Relaxed structures: K2ZnF4

Films of K2ZnF4 were cut with (001) or (100) faces. Each has the bulk's composition, and bare surfaces. The in-plane lattice was held at the bulk's, and all atoms relaxed.

K2ZnF4 (I4/mmm), relaxed in r2SCAN+D3(BJ):
{"group": "I4/mmm", "cell": {"a": 4.026, "c": 12.992}, "sites": [["F", "4c", 0, 0.5, 0], ["F", "4e", 0, 0, 0.1554], ["K", "4e", 0, 0, 0.3546], ["Zn", "2a", 0, 0, 0]]}

The (001) surface of K2ZnF4 (I4/mmm), 13.0 Å film, relaxed in HSE06:
14
Lattice="4.089 0 0 0 4.089 0 0 0 23.5156" pbc="T T F"
F 2.045 2.045 6.46
K 0 0 6.579
F 2.045 0 8.474
F 0 2.045 8.474
Zn 2.045 2.045 8.467
K 0 0 10.388
F 2.045 2.045 10.495
F 0 0 13.021
K 2.045 2.045 13.127
Zn 0 0 15.048
F 2.045 0 15.042
F 0 2.045 15.042
K 2.045 2.045 16.937
F 0 0 17.056

The (001) surface of K2ZnF4 (I4/mmm), 13.0 Å film, relaxed in PBEsol:
14
Lattice="4.0644 0 0 0 4.0644 0 0 0 23.5156" pbc="T T F"
F 2.032 2.032 6.51
K 0 0 6.655
F 2.032 0 8.515
F 0 2.032 8.515
Zn 2.032 2.032 8.507
K 0 0 10.396
F 2.032 2.032 10.524
F 0 0 12.991
K 2.032 2.032 13.12
Zn 0 0 15.008
F 2.032 0 15
F 0 2.032 15
K 2.032 2.032 16.86
F 0 0 17.005

The (001) surface of K2ZnF4 (I4/mmm), 13.0 Å film, relaxed in r2SCAN:
14
Lattice="4.047 0 0 0 4.047 0 0 0 23.5156" pbc="T T F"
F 2.023 2.023 6.487
K 0 0 6.616
F 2.023 0 8.496
F 0 2.023 8.496
Zn 2.023 2.023 8.49
K 0 0 10.393
F 2.023 2.023 10.512
F 0 0 13.003
K 2.023 2.023 13.123
Zn 0 0 15.026
F 2.023 0 15.019
F 0 2.023 15.019
K 2.023 2.023 16.9
F 0 0 17.028

The (001) surface of K2ZnF4 (I4/mmm), 13.0 Å film, relaxed in r2SCAN+D3(BJ):
14
Lattice="4.026 0 0 0 4.026 0 0 0 23.5156" pbc="T T F"
F 2.013 2.013 6.491
K 0 0 6.62
F 2.013 0 8.505
F 0 2.013 8.505
Zn 2.013 2.013 8.499
K 0 0 10.402
F 2.013 2.013 10.523
F 0 0 12.993
K 2.013 2.013 13.113
Zn 0 0 15.017
F 2.013 0 15.01
F 0 2.013 15.01
K 2.013 2.013 16.895
F 0 0 17.024

The (100) surface of K2ZnF4 (I4/mmm), 10.2 Å film, relaxed in HSE06:
35
Lattice="13.1279 0 0 0 4.089 0 0 0 21.1288" pbc="T T F"
F 0 0 6.447
F 6.564 0 6.392
Zn 6.564 2.045 6.533
K 1.976 2.045 6.634
F 4.598 2.045 6.573
F 8.53 2.045 6.573
K 11.152 2.045 6.634
Zn 0 0 8.474
F 2.033 0 8.481
K 4.697 0 8.478
K 8.431 0 8.478
F 11.095 0 8.481
F 0 2.045 8.527
F 6.564 2.045 8.559
F 0 0 10.564
F 6.564 0 10.564
K 1.92 2.045 10.564
F 4.52 2.045 10.564
Zn 6.564 2.045 10.564
F 8.607 2.045 10.564
K 11.208 2.045 10.564
F 2.033 0 12.648
F 11.095 0 12.648
F 0 2.045 12.602
F 6.564 2.045 12.57
Zn 0 0 12.655
K 4.697 0 12.651
K 8.431 0 12.651
K 1.976 2.045 14.494
K 11.152 2.045 14.494
F 4.598 2.045 14.556
Zn 6.564 2.045 14.596
F 8.53 2.045 14.556
F 0 0 14.682
F 6.564 0 14.737

The (100) surface of K2ZnF4 (I4/mmm), 10.2 Å film, relaxed in PBEsol:
35
Lattice="12.9767 0 0 0 4.0644 0 0 0 21.1288" pbc="T T F"
F 6.488 0 6.405
F 0 0 6.465
Zn 6.488 2.032 6.547
F 4.534 2.032 6.605
F 8.443 2.032 6.605
K 1.948 2.032 6.679
K 11.028 2.032 6.679
Zn 0 0 8.484
F 2.025 0 8.495
K 4.658 0 8.492
K 8.318 0 8.492
F 10.952 0 8.495
F 0 2.032 8.548
F 6.488 2.032 8.57
F 0 0 10.564
F 6.488 0 10.564
K 1.888 2.032 10.564
F 4.455 2.032 10.564
Zn 6.488 2.032 10.564
F 8.522 2.032 10.564
K 11.089 2.032 10.564
Zn 0 0 12.645
F 2.025 0 12.633
K 4.658 0 12.637
K 8.318 0 12.637
F 10.952 0 12.633
F 0 2.032 12.581
F 6.488 2.032 12.559
K 1.948 2.032 14.45
K 11.028 2.032 14.45
F 4.534 2.032 14.524
F 8.443 2.032 14.524
Zn 6.488 2.032 14.581
F 0 0 14.664
F 6.488 0 14.724

The (100) surface of K2ZnF4 (I4/mmm), 10.2 Å film, relaxed in r2SCAN:
35
Lattice="13.0418 0 0 0 4.047 0 0 0 21.1288" pbc="T T F"
F 6.521 0 6.416
F 0 0 6.481
F 4.561 2.023 6.621
Zn 6.521 2.023 6.561
F 8.48 2.023 6.621
K 1.959 2.023 6.678
K 11.083 2.023 6.678
Zn 0 0 8.496
F 2.028 0 8.511
K 4.673 0 8.505
K 8.369 0 8.505
F 11.014 0 8.511
F 0 2.023 8.552
F 6.521 2.023 8.575
F 0 0 10.564
F 6.521 0 10.564
K 1.901 2.023 10.564
F 4.484 2.023 10.564
Zn 6.521 2.023 10.564
F 8.557 2.023 10.564
K 11.14 2.023 10.564
Zn 0 0 12.633
F 2.028 0 12.617
K 4.673 0 12.624
K 8.369 0 12.624
F 11.014 0 12.617
F 0 2.023 12.577
F 6.521 2.023 12.554
K 1.959 2.023 14.451
F 4.561 2.023 14.508
F 8.48 2.023 14.508
K 11.083 2.023 14.451
F 0 0 14.648
Zn 6.521 2.023 14.568
F 6.521 0 14.713

The (100) surface of K2ZnF4 (I4/mmm), 10.2 Å film, relaxed in r2SCAN+D3(BJ):
35
Lattice="12.9983 0 0 0 4.026 0 0 0 21.1288" pbc="T T F"
F 6.499 0 6.41
F 0 0 6.489
F 4.538 2.013 6.635
Zn 6.499 2.013 6.567
F 8.46 2.013 6.635
K 1.953 2.013 6.689
K 11.045 2.013 6.689
Zn 0 0 8.503
F 2.027 0 8.523
K 4.653 0 8.517
K 8.345 0 8.517
F 10.971 0 8.523
F 0 2.013 8.56
F 6.499 2.013 8.578
F 0 0 10.564
F 6.499 0 10.564
K 1.897 2.013 10.564
F 4.464 2.013 10.564
Zn 6.499 2.013 10.564
F 8.534 2.013 10.564
K 11.101 2.013 10.564
Zn 0 0 12.626
F 2.027 0 12.606
K 4.653 0 12.612
K 8.345 0 12.612
F 10.971 0 12.606
F 0 2.013 12.569
F 6.499 2.013 12.551
K 1.953 2.013 14.44
K 11.045 2.013 14.44
F 4.538 2.013 14.494
F 8.46 2.013 14.494
F 0 0 14.64
Zn 6.499 2.013 14.562
F 6.499 0 14.719
